Computed properties of Ca2ZrPt7P3 (I-4m2)

Ca2ZrPt7P3 was modelled from Ca2ScPt7P3 (I-4m2) by replacing Sc by Zr.

Our DFT code relaxed the cell in r2SCAN, with our DFT code's soft PAW datasets, plane waves to 500 eV, Gaussian smearing of 0.1 eV. A copy was also relaxed with the hybrid HSE06 (our DFT code), the machine-learned potential SevenNet-l3i5 and the hybrid HSEsol (our DFT code).

Computing times, on virtual CPUs of a shared AMD EPYC server
Method | k-points | One run
r2SCAN (our DFT code) | 7×7×7 | 2.2 min on 1 CPU
r2SCAN (VASP) | 7×7×7 | not given
r2SCAN+SOC (our DFT code) | 7×7×7 | 2 min on 4 CPUs
HSE06 (our DFT code) | 7×7×7 | 75 s on 16 CPUs
HSEsol (our DFT code) | 7×7×7 | 81 s on 16 CPUs
SevenNet-l3i5 | n/a | under 1 s on 1 CPU
One run is the wall time to compute the 13-atom cell from scratch, at fixed geometry with those k-points, plus any analysis of its bands, orbitals and charges, which differs between methods.

The formation energy's elemental references include orthorhombic P. HSE06 tends to make a metal's bands too wide and its moments too large, so a GGA is often nearer to measurement. HSEsol tends to make a metal's bands too wide and its moments too large, so a GGA is often nearer to measurement. HSEsol is HSE06's screened hybrid on PBEsol in place of PBE. The density of states is a broadened average over interpolated bands, and can be 20% or more from the value at the Fermi level itself.

data_Ca2ZrPt7P3
_symmetry_space_group_name_H-M 'I-4m2'
_symmetry_Int_Tables_number 119
_cell_length_a 4.059
_cell_length_b 4.059
_cell_length_c 27.237
_cell_angle_alpha 90
_cell_angle_beta 90
_cell_angle_gamma 90
loop_
_atom_site_label
_atom_site_fract_x
_atom_site_fract_y
_atom_site_fract_z
P1 0 0.5 0.25
P2 0 0 0.376
Ca1 0 0 0.168
Zr1 0 0 0
Pt1 0 0 0.5
Pt2 0 0 0.2918
Pt3 0 0.5 0.0734
Pt4 0.5 0 0.0743

At 0 K, SevenNet-l3i5 finds a vibration that is very soft or unstable.

Method | Formation energy (eV/atom) | Volume per atom (Å³) | Bulk modulus (GPa) | Density of states within 0.4 eV of E_F (states/eV per atom)
r2SCAN | −1.122 | 17.26 | n/a | 0.32
HSE06 | −1.165 | 17.15 | n/a | 0.26
SevenNet-l3i5 | −1.040 | 17.61 | 149 | n/a
HSEsol | n/a | 16.76 | n/a | 0.26

It has no band gap in r2SCAN. It has none in HSE06 or HSEsol either.